Relaxed structures: Al5P4Sb

One point defect at a time was put into Al5P4Sb: P vacancy (site 3 of 4); P interstitial. The perfect cell has 30 atoms. Its lattice was held, and the atoms relaxed.

Al5P4Sb (Cm), relaxed in r2SCAN:
{"group": "Cm", "cell": {"a": 6.869, "b": 3.966, "c": 16.41, "beta": 98.02}, "sites": [["Al", "2a", 0.0999, 0.5, 0.7998], ["Al", "2a", 0.2025, 0, 0.6075], ["Al", "2a", 0.3052, 0.5, 0.4154], ["Al", "2a", 0.3945, 0, 0.1836], ["Al", "2a", 0.4974, 0.5, 0.9922], ["P", "2a", 0.0512, 0.5, 0.6536], ["P", "2a", 0.1538, 0, 0.4613], ["P", "2a", 0.346, 0, 0.038], ["P", "2a", 0.4487, 0.5, 0.846], ["Sb", "2a", 0.2508, 0.5, 0.2526]]}

Al5P4Sb (started in Cm), relaxed in PBEsol (doubtful: it relaxed to a cell whose proportions differ from the given one's by over 8%):
{"group": "R3m", "cell": {"a": 3.953, "c": 48.736}, "sites": [["Al", "3a", 0, 0, 0.2026], ["Al", "3a", 0, 0, 0.3943], ["Al", "3a", 0, 0, 0.5999], ["Al", "3a", 0, 0, 0.8053], ["Al", "3a", 0, 0, 0.9972], ["P", "3a", 0, 0, 0.1539], ["P", "3a", 0, 0, 0.3458], ["P", "3a", 0, 0, 0.5512], ["P", "3a", 0, 0, 0.9486], ["Sb", "3a", 0, 0, 0.7511]]}

A neutral P vacancy (site 3 of 4) in Al5P4Sb (Cm), 30-atom cell, relaxed in r2SCAN:
29
Lattice="0 -6.8686 0 5.9484 3.4343 0 -1.9828 1.1448 16.2494" pbc="T T T"
Al -0.002 -6.835 0.198
Al 1.952 -3.45 0.198
Al 3.987 -0.013 0.195
P 1.933 -3.456 2.591
P 3.999 -0.019 2.586
P -0.006 0.054 2.591
Al 1.977 -1.141 3.258
Al 3.96 2.293 3.258
Al -0.013 -4.572 3.619
P 1.986 -1.146 5.614
P 3.969 2.287 5.614
Al 0.004 -2.355 6.249
Al 4.024 -2.26 6.249
Al 1.948 1.165 6.268
P 0.003 -2.325 8.655
P 3.998 -2.275 8.655
P 1.963 1.156 8.667
Al 1.998 -3.429 9.423
Al 0.003 -0.016 9.423
Al 3.963 0.002 9.436
Sb 1.989 -3.431 12.107
Sb 0 -0.007 12.107
Sb 3.96 0.003 12.128
Al 0.007 -4.583 13.27
Al 1.976 -1.149 13.286
Al 3.966 2.298 13.286
P 0.012 -4.586 15.658
P 1.965 -1.152 15.668
P 3.963 2.309 15.668

A neutral P vacancy (site 3 of 4) in Al5P4Sb (Cm), 30-atom cell, relaxed in PBEsol (doubtful: it relaxed to a cell whose proportions differ from the given one's by over 8%):
29
Lattice="0 -6.8463 0 5.9291 3.4232 0 -1.9764 1.1411 16.2452" pbc="T T T"
Al 0 -6.807 0.221
Al 1.942 -3.442 0.221
Al 3.979 -0.015 0.219
P 1.916 -3.453 2.612
P 3.999 -0.027 2.608
P -0.004 0.067 2.612
Al 1.971 -1.139 3.268
Al 3.948 2.285 3.268
Al -0.01 -4.558 3.689
P 1.978 -1.144 5.622
P 3.956 2.282 5.622
Al 0.002 -2.397 6.209
Al 4.053 -2.226 6.209
Al 1.895 1.188 6.223
P 0.002 -2.322 8.626
P 3.988 -2.264 8.626
P 1.954 1.154 8.635
Al 1.994 -3.417 9.391
Al 0.003 -0.018 9.391
Al 3.947 0.003 9.409
Sb 1.985 -3.418 12.084
Sb 0 -0.01 12.084
Sb 3.945 0.005 12.112
Al 0.009 -4.569 13.279
Al 1.967 -1.147 13.301
Al 3.953 2.293 13.301
P 0.016 -4.574 15.665
P 1.955 -1.151 15.68
P 3.95 2.306 15.68

A neutral P interstitial in Al5P4Sb (Cm), 30-atom cell, relaxed in r2SCAN:
31
Lattice="0 -6.8686 0 5.9484 3.4343 0 -1.9828 1.1448 16.2494" pbc="T T T"
Al 1.909 -3.49 0.135
Al 3.942 -0.052 0.223
Al 5.91 3.343 0.161
P 1.918 -3.472 2.499
P -0.05 -0.06 2.516
P 3.92 -0.052 2.563
Al 3.897 2.245 3.248
Al -0.04 -4.637 3.255
Al 1.92 -1.188 3.256
P -0.061 -4.626 5.612
P 1.891 -1.169 5.604
P 3.87 2.252 5.607
Al -0.089 -2.327 6.307
Al 3.875 -2.313 6.286
Al 1.905 1.102 6.397
P 3.852 -2.311 8.622
P -0.108 -2.328 8.661
P 1.885 1.089 8.798
Al 1.885 -3.441 9.366
Al -0.166 -0.049 9.397
Al 3.906 -0.066 9.453
Sb 1.966 -2.97 11.963
Sb -0.767 0.159 11.974
Sb 4.449 -0.128 12.094
P 1.712 0.754 12.358
Al 3.506 2.082 13.266
Al 0.423 -4.59 13.441
Al 2.35 -1.032 13.51
P 3.888 2.221 15.612
P -0.02 -4.644 15.725
P 1.955 -1.211 15.777

A neutral P interstitial in Al5P4Sb (Cm), 30-atom cell, relaxed in PBEsol (doubtful: it relaxed to a cell whose proportions differ from the given one's by over 8%):
31
Lattice="0 -6.8463 0 5.9291 3.4232 0 -1.9764 1.1411 16.2452" pbc="T T T"
Al 1.893 -3.488 0.125
Al 5.873 3.329 0.157
Al 3.919 -0.058 0.254
P 1.909 -3.468 2.489
P -0.057 -0.064 2.513
P 3.902 -0.058 2.587
Al -0.039 -4.629 3.259
Al 1.906 -1.193 3.256
Al 3.879 2.237 3.253
P -0.06 -4.614 5.617
P 1.882 -1.168 5.606
P 3.853 2.243 5.614
Al -0.09 -2.32 6.306
Al 3.861 -2.308 6.284
Al 1.896 1.094 6.4
P 3.843 -2.312 8.628
P -0.107 -2.326 8.665
P 1.877 1.074 8.804
Al 1.88 -3.443 9.363
Al -0.164 -0.057 9.411
Al 3.891 -0.073 9.449
Sb 1.949 -2.909 11.969
Sb -0.806 0.178 11.993
Sb -1.405 -3.495 12.075
P 1.735 0.756 12.211
Al 3.442 2.067 13.288
Al 0.466 -4.629 13.446
Al 2.402 -0.956 13.507
P 3.857 2.204 15.618
P -0.027 -4.647 15.72
P 1.932 -1.197 15.761
